Relaxed structures: Ti4Co7Ge6

In Ti4Co7Ge6, one Co atom in 14 (6-fold site) was replaced by Al or Ga. All runs used one cell of 34 atoms, in which the atoms and the lattice relaxed.

Al substituting for Co (6-fold site) in Ti4Co7Ge6 (Im-3m), 1 in 14, relaxed in r2SCAN:
{"group": "Pm-3m", "cell": {"a": 7.654}, "sites": [["Al", "1a", 0, 0, 0], ["Co", "1b", 0.5, 0.5, 0.5], ["Co", "12h", 0, 0.2522, 0.5], ["Ge", "6e", 0, 0, 0.3262], ["Ge", "6f", 0.1869, 0.5, 0.5], ["Ti", "8g", 0.2476, 0.2476, 0.2476]]}

Al substituting for Co (6-fold site) in Ti4Co7Ge6 (Im-3m), 1 in 14, relaxed in PBEsol:
{"group": "Pm-3m", "cell": {"a": 7.623}, "sites": [["Al", "1a", 0, 0, 0], ["Co", "1b", 0.5, 0.5, 0.5], ["Co", "12h", 0, 0.2525, 0.5], ["Ge", "6e", 0, 0, 0.3255], ["Ge", "6f", 0.1881, 0.5, 0.5], ["Ti", "8g", 0.248, 0.248, 0.248]]}

Al substituting for Co (6-fold site) in Ti4Co7Ge6 (Im-3m), 1 in 14, relaxed in HSE06:
{"group": "Pm-3m", "cell": {"a": 7.62}, "sites": [["Al", "1a", 0, 0, 0], ["Co", "1b", 0.5, 0.5, 0.5], ["Co", "12h", 0, 0.2519, 0.5], ["Ge", "6e", 0, 0, 0.3267], ["Ge", "6f", 0.1863, 0.5, 0.5], ["Ti", "8g", 0.2469, 0.2469, 0.2469]]}

Ga substituting for Co (6-fold site) in Ti4Co7Ge6 (Im-3m), 1 in 14, relaxed in r2SCAN:
{"group": "Pm-3m", "cell": {"a": 7.662}, "sites": [["Co", "1b", 0.5, 0.5, 0.5], ["Co", "12h", 0, 0.2521, 0.5], ["Ga", "1a", 0, 0, 0], ["Ge", "6e", 0, 0, 0.3272], ["Ge", "6f", 0.186, 0.5, 0.5], ["Ti", "8g", 0.2511, 0.2511, 0.2511]]}

Ga substituting for Co (6-fold site) in Ti4Co7Ge6 (Im-3m), 1 in 14, relaxed in PBEsol:
{"group": "Pm-3m", "cell": {"a": 7.63}, "sites": [["Co", "1b", 0.5, 0.5, 0.5], ["Co", "12h", 0, 0.2524, 0.5], ["Ga", "1a", 0, 0, 0], ["Ge", "6e", 0, 0, 0.3264], ["Ge", "6f", 0.1874, 0.5, 0.5], ["Ti", "8g", 0.251, 0.251, 0.251]]}

Ga substituting for Co (6-fold site) in Ti4Co7Ge6 (Im-3m), 1 in 14, relaxed in HSE06:
{"group": "Pm-3m", "cell": {"a": 7.627}, "sites": [["Co", "1b", 0.5, 0.5, 0.5], ["Co", "12h", 0, 0.2515, 0.5], ["Ga", "1a", 0, 0, 0], ["Ge", "6e", 0, 0, 0.3277], ["Ge", "6f", 0.1856, 0.5, 0.5], ["Ti", "8g", 0.2494, 0.2494, 0.2494]]}
